Orthorhombic Co3NiCu2In2 from first principles

Co3NiCu2In2 was derived from Ni2AuIn (P4/mmm) by replacing Au by Cu, then replacing 75% of the Ni by Co in an ordered pattern. The last r2SCAN run on this cell left a stress of 3.8 GPa, so it isn't at rest in the electronic state that this run found. That state may be a false one, with values that are far off.

Method
r2SCAN: meta-GGA DFT, gave the structure
PBEsol: plane-wave DFT, relaxed for itself
PET-OMat-S: machine-learned potential, relaxed for itself

Computing times, on virtual CPUs of a shared AMD EPYC server
Method | k-points | One run
r2SCAN | 9×9×9 | 2.5 min on 2 CPUs
PBEsol | 9×9×9 | 2.3 min on 1 CPU
r2SCAN+rVV10 | 9×9×9 | 63 s on 2 CPUs
PET-OMat-S | n/a | under 1 s on 1 CPU
PBEsol+DMFT (w2dynamics) | 8×8×8 | not given
One run is the wall time to compute the 8-atom cell from scratch, at fixed geometry with those k-points, plus any analysis of its bands, orbitals and charges, which differs between methods. DMFT's k-points and times are for primitive cells, which can have fewer atoms, and one run covers its bands and all the iterations of its loop.

r2SCAN tends to overstate a metal's moments. The density of states is a broadened average over interpolated bands, and can be 20% or more from the value at the Fermi level itself. Bulk Co3NiCu2In2 was computed with parallel spins. At its relaxed geometry under PBEsol, the lower of two antiparallel starts ends within 15 meV per magnetic atom, so the true order is left open. That test may not hold for r2SCAN, which finds much larger moments.

Structure
{"space_group": "Fmmm (No. 69)", "abc_angstrom": [7.22, 7.695, 7.75], "angles": [90, 90, 90], "sites": [["Co", "4b", 0, 0, 0.5], ["Ni", "4a", 0, 0, 0], ["Co", "8d", 0.25, 0, 0.25], ["In", "8e", 0.25, 0.25, 0], ["Cu", "8c", 0, 0.25, 0.25]]}

Stability
At 0 K, r2SCAN finds no imaginary vibration at the zone centre, though PBEsol finds it unstable, with imaginary vibration at the zone centre (down to 41i cm⁻¹). In r2SCAN it is unstable against its elements.

Properties
Property | r2SCAN | PBEsol | PET-OMat-S
Formation energy (eV/atom) | 0.140 | 0.146 | 0.149
Spin moment per atom (μB) | 0.60 | 0.41 | n/a
Volume per atom (Å³) | 13.46 | 12.81 | 13.41
Bulk modulus (GPa) | n/a | 163 | 132
Density of states within 0.4 eV of E_F (states/eV per atom) | 0.53 | 1.10 | n/a
Shear modulus (GPa) | n/a | 62 | 54
Debye temperature from elasticity (K) | n/a | 362 | 340

It has no band gap in r2SCAN. Dynamical mean-field theory (PBEsol+DMFT in w2dynamics; U = 7.3 eV and J = 0.88 eV on Co d; U = 8.5 eV and J = 0.93 eV on Ni d) describes the paramagnet at 600 K. Such results depend on U and J. The paramagnet is a metal whose quasiparticles are damped, so its mass enhancement is rough. It has a mass enhancement of 4.0 and unscreened d moments of up to 1.2 μB.